Crystal record: SrRu2S4O2 (C2)

SrRu2S4O2 was built from CaRu2O6 (P-31m) by replacing 66.7% of the O by S in an ordered pattern, then replacing Ca by Sr.

Method
Structure relaxed by PBEsol in our DFT code. Relaxed separately: the machine-learned potential MACE-MPA-0.

Computing times, on virtual CPUs of a shared AMD EPYC server
Method | k-points | One run
PBEsol (our DFT code) | 6×6×6 | 60 s on 1 CPU
MACE-MPA-0 | n/a | under 1 s on 1 CPU
PBEsol+DMFT (w2dynamics) | 6×6×6 | not given
One run is the wall time to compute the 9-atom cell from scratch, at fixed geometry with those k-points, plus any analysis of its bands, orbitals and charges, which differs between methods. DMFT's k-points and times are for primitive cells, which can have fewer atoms, and one run covers its bands and all the iterations of its loop.

PBEsol: This metal's phonons change too much with the k-mesh or smearing to give. The formation energy's elemental references include the S8 molecule. The density of states is a broadened average over interpolated bands, and can be 20% or more from the value at the Fermi level itself.

Structure
The crystal is monoclinic (C2). Its primitive cell in extended XYZ format, in Å:
9
Lattice="5.8486 0.0046 -0.1344 -2.9203 5.0582 0.2688 -0.1105 0.1913 5.5337" pbc="T T T"
O -0.663 5.1 2.07
O 1.055 2.125 3.732
S 0.453 5.057 4.513
S 4.534 2.022 1.46
S 3.907 3.108 4.074
S 1.576 3.113 1.29
Sr 0.657 0.379 0
Ru -0.042 3.475 2.901
Ru 2.721 1.699 2.767

Stability
At 0 K, PBEsol finds it unstable against strain.

Properties
Method | Formation energy (eV/atom) | Volume per atom (Å³) | Density of states at E_F (states/eV per atom)
PBEsol | −0.849 | 18.16 | 0.47
MACE-MPA-0 | −0.829 | 19.20 | n/a

It has no band gap in PBEsol, and the states at the Fermi level are mainly Ru d and S p. r2SCAN in our DFT code has no result, as its relaxation didn't settle in 14 steps. r2SCAN in the program VASP has no result, as its relaxation didn't settle in 14 steps. Dynamical mean-field theory (PBEsol+DMFT in w2dynamics; U = 4.8 eV and J = 0.62 eV on Ru d; a static U of 8 eV on O p and 3 eV on S p) describes the paramagnet at 600 K. Such results depend on U and J, and some true Mott insulators stay metals. The paramagnet is a Fermi liquid. It has a mass enhancement of 1.2 and no large unscreened d moment.